Relaxed structures: Ni4AgCuSn2

The amount of Sb in Ni4AgCuSn2 was varied, by putting it in place of one Sn atom (14-fold site) in cells of 32 and 16 atoms. In each cell the atoms and the lattice relaxed.

Sb substituting for Sn (14-fold site) in Ni4AgCuSn2 (P4/mmm), 12.5% Sb, relaxed in PBE (VASP):
{"group": "I4/mmm", "cell": {"a": 8.471, "c": 12.642}, "sites": [["Ag", "8h", 0.2476, 0.2476, 0], ["Cu", "4d", 0, 0.5, 0.25], ["Cu", "4e", 0, 0, 0.2459], ["Ni", "16n", 0, 0.2453, 0.3689], ["Ni", "16n", 0, 0.2519, 0.1325], ["Sb", "2b", 0, 0, 0.5], ["Sn", "2a", 0, 0, 0], ["Sn", "4c", 0, 0.5, 0], ["Sn", "8f", 0.25, 0.25, 0.25]]}

Sb substituting for Sn (14-fold site) in Ni4AgCuSn2 (P4/mmm), 25% Sb, relaxed in PBE (VASP) (doubtful):
{"group": "I4/mmm", "cell": {"a": 6.044, "c": 12.427}, "sites": [["Ag", "4c", 0, 0.5, 0], ["Cu", "4e", 0, 0, 0.2598], ["Ni", "16m", 0.2414, 0.2414, 0.1317], ["Sb", "2a", 0, 0, 0], ["Sn", "2b", 0, 0, 0.5], ["Sn", "4d", 0, 0.5, 0.25]]}
